Relaxed structures: Ta2W3Si10

Films of Ta2W3Si10 were cut with (001) or (100) faces. Each has the bulk's composition, and bare surfaces. Indices refer to the conventional cell of the ordered crystal (C2/m). On the tetragonal axes of the simpler crystal in which Ta and W aren't told apart, (001) is of the type {103} and (100) is of the type {102}. The in-plane lattice was held at the bulk's, and all atoms relaxed.

Ta2W3Si10 (C2/m), relaxed in PBEsol (VASP):
{"group": "C2/m", "cell": {"a": 12.515, "b": 3.228, "c": 10.232, "beta": 90.35}, "sites": [["Si", "4i", 0.0343, 0.5, 0.1982], ["Si", "4i", 0.0678, 0, 0.3988], ["Si", "4i", 0.1345, 0, 0.8022], ["Si", "4i", 0.166, 0.5, 0.0008], ["Si", "4i", 0.232, 0.5, 0.3975], ["Ta", "4i", 0.0998, 0.5, 0.6012], ["W", "2a", 0, 0, 0], ["W", "4i", 0.2006, 0, 0.1976]]}

The (001) surface of Ta2W3Si10 (C2/m), 10.2 Å film, relaxed in r2SCAN (VASP):
15
Lattice="3.2396 0 0 -1.6198 6.2655 0 0 0 21.1615" pbc="T T F"
Ta 1.62 1.154 6.543
Si 0 3.273 6.543
Si 1.62 5.36 6.563
W 1.62 3.689 8.54
Si 0 5.782 8.544
Si 0 1.599 8.553
Si 1.62 2.014 10.591
Si 0 4.129 10.571
W 1.62 6.205 10.581
Si 1.62 0.362 12.618
W 0 2.454 12.621
Si 1.62 4.545 12.609
Si 0 0.784 14.598
Si 1.62 2.871 14.618
Ta 0 4.989 14.618

The (001) surface of Ta2W3Si10 (C2/m), 10.2 Å film, relaxed in PBEsol (VASP):
15
Lattice="3.2285 0 0 -1.6142 6.2573 0 0 0 21.1615" pbc="T T F"
Ta 1.614 1.178 6.548
Si 0 3.293 6.533
Si 1.614 5.37 6.55
W 1.614 3.697 8.54
Si 0 5.785 8.54
Si 0 1.61 8.555
Si 1.614 2.012 10.589
Si 0 4.123 10.573
W 1.614 6.196 10.581
Si 1.614 0.35 12.621
W 0 2.438 12.622
Si 1.614 4.526 12.607
Si 0 0.766 14.612
Si 1.614 2.842 14.628
Ta 0 4.958 14.613

The (100) surface of Ta2W3Si10 (C2/m), 12.5 Å film, relaxed in r2SCAN (VASP):
30
Lattice="10.2356 0 0 0 3.2396 0 0 0 25.0653" pbc="T T F"
Si 6.268 0 6.525
W 8.163 1.62 7.032
Si 10.157 0 7.347
Si 1.985 1.62 7.817
Ta 4.052 0 8.076
Si 6.093 1.62 8.482
Si 8.144 0 8.988
W 10.213 1.62 9.423
Si 1.986 0 9.813
Si 4.025 1.62 10.203
Ta 6.086 0 10.647
Si 8.152 1.62 11.098
Si 10.193 0 11.492
W 1.975 1.62 11.917
Si 4.014 0 12.3
Si 6.109 1.62 12.766
W 8.149 0 13.149
Si 10.166 1.62 13.574
Si 1.972 0 13.967
Ta 4.038 1.62 14.419
Si 6.099 0 14.862
Si 8.138 1.62 15.253
W 10.147 0 15.642
Si 1.98 1.62 16.077
Si 4.031 0 16.583
Ta 6.072 1.62 16.989
Si 8.139 0 17.248
Si 10.203 1.62 17.718
W 1.961 0 18.033
Si 3.856 1.62 18.54

The (100) surface of Ta2W3Si10 (C2/m), 12.5 Å film, relaxed in PBEsol (VASP):
30
Lattice="10.2314 0 0 0 3.2285 0 0 0 25.0653" pbc="T T F"
Si 6.285 0 6.531
W 8.188 1.614 7.044
Si 10.182 0 7.347
Si 2.007 1.614 7.812
Ta 4.074 0 8.084
Si 6.112 1.614 8.492
Si 8.161 0 9.001
W 10.224 1.614 9.427
Si 2.002 0 9.813
Si 4.036 1.614 10.207
Ta 6.095 0 10.652
Si 8.157 1.614 11.098
Si 10.194 0 11.494
W 1.978 1.614 11.916
Si 4.017 0 12.299
Si 6.103 1.614 12.766
W 8.142 0 13.149
Si 10.157 1.614 13.571
Si 1.963 0 13.968
Ta 4.025 1.614 14.414
Si 6.084 0 14.858
Si 8.117 1.614 15.252
W 10.127 0 15.638
Si 1.959 1.614 16.064
Si 4.008 0 16.573
Ta 6.046 1.614 16.982
Si 8.113 0 17.253
Si 10.169 1.614 17.718
W 1.932 0 18.021
Si 3.835 1.614 18.535
